Tetragonal La2SeSF2 from first principles

La2SeSF2 was derived from NdSF (P4/nmm) by replacing Nd by La, then making a 1 + 1 superlattice of S and Se (100) planes.

Method
VASP relaxed the cell in HSE06, with PBE PAW potentials (F, S, Se, La), a 520 eV cutoff, Gaussian smearing of 0.02 eV, 25% exact exchange screened at 0.2 1/Å, and energies, forces and stresses corrected to twice the k-points along each axis by r2SCAN's change. That geometry also served for RPA@r2SCAN (VASP). A copy was also relaxed with r2SCAN (VASP).

Computing times, on virtual CPUs of a shared Intel Xeon server
Method | k-points | One run
HSE06 (VASP) | 4×4×3 | 6.1 min on 12 CPUs
r2SCAN (VASP) | 6×6×4 | 3.6 min on 2 CPUs
TPSSh (VASP) | 4×4×2 | 3.6 min on 4 CPUs
RPA@r2SCAN (VASP) | n/a | 58 min on 16 CPUs
One run is the wall time to compute the 6-atom cell from scratch, at fixed geometry with those k-points, plus any analysis of its bands, orbitals and charges, which differs between methods. Semilocal runs correct the energies, forces and stresses of HSE06 (VASP) for a coarse k-mesh, and a single run's time leaves them out. The RPA's time for a cell covers about twenty starts of its program, on the primitive cell and several k-meshes, which count as one run.

The formation energy's elemental references include the S8 molecule. The RPA's numerical error is about 5 meV per atom in a crystal with a clear gap and 15 in one without, or at times three times that, so it doesn't resolve smaller differences. The HSE06 k-mesh is coarse, which can put its gap about 0.05 eV off.

Structure
The crystal is tetragonal (P4mm). Its primitive cell in POSCAR format:
La2SeSF2
1.0
-4.0847 0 0
0 0 -4.0847
0 -7.0976 0
F Se S La
2 1 1 2
Direct
0 0 0.0013
0.5 0.5 0.0013
0 0.5 0.6478
0.5 0 0.3483
0 0.5 0.2253
0.5 0 0.7759

Stability
At 0 K, the machine-learned potential SevenNet-l3i5 finds no imaginary vibration in a supercell of 24 atoms.

Properties
Property | HSE06 | r2SCAN | RPA@r2SCAN
Band gap (eV) | 2.14 | 1.78 | n/a
Formation energy (eV/atom) | −3.283 | −3.415 | −3.279
Volume per atom (Å³) | 19.74 | 19.83 | n/a
Harmonic-mean electron mass (m_e) | n/a | 0.467 | n/a

In HSE06 the gap is direct; the valence edge is mainly Se p and S p; the conduction edge is mainly La d. PBEsol in the program VASP disagrees on the band gap, giving 1.17 eV. All-electron LDA in the program FLEUR disagrees on the band gap, giving 1.20 eV. rSCAN in the program GPAW has no result, as it didn't converge within the allowed steps.